Relaxed structures: BaNbO3

The amount of Ti in BaNbO3 was varied, by putting it in place of one Nb atom in cells of 40 and 20 atoms. In each cell the atoms and the lattice relaxed.

BaNbO3 (Pm-3m), relaxed in TM (VASP):
{"group": "Pm-3m", "cell": {"a": 4.1}, "sites": [["Ba", "1a", 0, 0, 0], ["Nb", "1b", 0.5, 0.5, 0.5], ["O", "3c", 0, 0.5, 0.5]]}

Ti substituting for Nb in BaNbO3 (Pm-3m), 12.5% Ti, relaxed in r2SCAN (our DFT code):
{"group": "Pm-3m", "cell": {"a": 8.175}, "sites": [["Ba", "8g", 0.2468, 0.2468, 0.2468], ["Nb", "1b", 0.5, 0.5, 0.5], ["Nb", "3c", 0, 0.5, 0.5], ["Nb", "3d", 0, 0, 0.5], ["O", "6e", 0, 0, 0.2489], ["O", "6f", 0.2498, 0.5, 0.5], ["O", "12h", 0, 0.2497, 0.5], ["Ti", "1a", 0, 0, 0]]}

Ti substituting for Nb in BaNbO3 (Pm-3m), 12.5% Ti, relaxed in PBEsol (our DFT code):
{"group": "Pm-3m", "cell": {"a": 8.122}, "sites": [["Ba", "8g", 0.2467, 0.2467, 0.2467], ["Nb", "1b", 0.5, 0.5, 0.5], ["Nb", "3c", 0, 0.5, 0.5], ["Nb", "3d", 0, 0, 0.5], ["O", "6e", 0, 0, 0.2485], ["O", "6f", 0.2498, 0.5, 0.5], ["O", "12h", 0, 0.2497, 0.5], ["Ti", "1a", 0, 0, 0]]}

Ti substituting for Nb in BaNbO3 (Pm-3m), 12.5% Ti, relaxed in TM (VASP):
{"group": "Pm-3m", "cell": {"a": 8.175}, "sites": [["Ba", "8g", 0.247, 0.247, 0.247], ["Nb", "1b", 0.5, 0.5, 0.5], ["Nb", "3c", 0, 0.5, 0.5], ["Nb", "3d", 0, 0, 0.5], ["O", "6e", 0, 0, 0.2487], ["O", "6f", 0.2498, 0.5, 0.5], ["O", "12h", 0, 0.2497, 0.5], ["Ti", "1a", 0, 0, 0]]}

Ti substituting for Nb in BaNbO3 (Pm-3m), 12.5% Ti, relaxed in r2SCAN+SOC (our DFT code):
{"group": "Pm-3m", "cell": {"a": 8.175}, "sites": [["Ba", "8g", 0.2469, 0.2469, 0.2469], ["Nb", "1b", 0.5, 0.5, 0.5], ["Nb", "3c", 0, 0.5, 0.5], ["Nb", "3d", 0, 0, 0.5], ["O", "6e", 0, 0, 0.2489], ["O", "6f", 0.2498, 0.5, 0.5], ["O", "12h", 0, 0.2497, 0.5], ["Ti", "1a", 0, 0, 0]]}

Ti substituting for Nb in BaNbO3 (Pm-3m), 12.5% Ti, relaxed in HSE06 (our DFT code):
{"group": "Pm-3m", "cell": {"a": 8.136}, "sites": [["Ba", "8g", 0.2468, 0.2468, 0.2468], ["Nb", "1b", 0.5, 0.5, 0.5], ["Nb", "3c", 0, 0.5, 0.5], ["Nb", "3d", 0, 0, 0.5], ["O", "6e", 0, 0, 0.2483], ["O", "6f", 0.2497, 0.5, 0.5], ["O", "12h", 0, 0.2493, 0.5], ["Ti", "1a", 0, 0, 0]]}

Ti substituting for Nb in BaNbO3 (Pm-3m), 25% Ti, relaxed in r2SCAN (our DFT code):
{"group": "Im-3m", "cell": {"a": 8.152}, "sites": [["Ba", "8c", 0.25, 0.25, 0.25], ["Nb", "6b", 0, 0, 0.5], ["O", "12d", 0, 0.25, 0.5], ["O", "12e", 0, 0, 0.2495], ["Ti", "2a", 0, 0, 0]]}

Ti substituting for Nb in BaNbO3 (Pm-3m), 25% Ti, relaxed in PBEsol (our DFT code):
{"group": "Im-3m", "cell": {"a": 8.099}, "sites": [["Ba", "8c", 0.25, 0.25, 0.25], ["Nb", "6b", 0, 0, 0.5], ["O", "12d", 0, 0.25, 0.5], ["O", "12e", 0, 0, 0.2491], ["Ti", "2a", 0, 0, 0]]}

Ti substituting for Nb in BaNbO3 (Pm-3m), 25% Ti, relaxed in TM (VASP):
{"group": "Im-3m", "cell": {"a": 8.152}, "sites": [["Ba", "8c", 0.25, 0.25, 0.25], ["Nb", "6b", 0, 0, 0.5], ["O", "12d", 0, 0.25, 0.5], ["O", "12e", 0, 0, 0.2493], ["Ti", "2a", 0, 0, 0]]}

Ti substituting for Nb in BaNbO3 (Pm-3m), 25% Ti, relaxed in r2SCAN+SOC (our DFT code):
{"group": "Im-3m", "cell": {"a": 8.152}, "sites": [["Ba", "8c", 0.25, 0.25, 0.25], ["Nb", "6b", 0, 0, 0.5], ["O", "12d", 0, 0.25, 0.5], ["O", "12e", 0, 0, 0.2495], ["Ti", "2a", 0, 0, 0]]}

Ti substituting for Nb in BaNbO3 (Pm-3m), 25% Ti, relaxed in HSE06 (our DFT code):
{"group": "Im-3m", "cell": {"a": 8.113}, "sites": [["Ba", "8c", 0.25, 0.25, 0.25], ["Nb", "6b", 0, 0, 0.5], ["O", "12d", 0, 0.25, 0.5], ["O", "12e", 0, 0, 0.2492], ["Ti", "2a", 0, 0, 0]]}
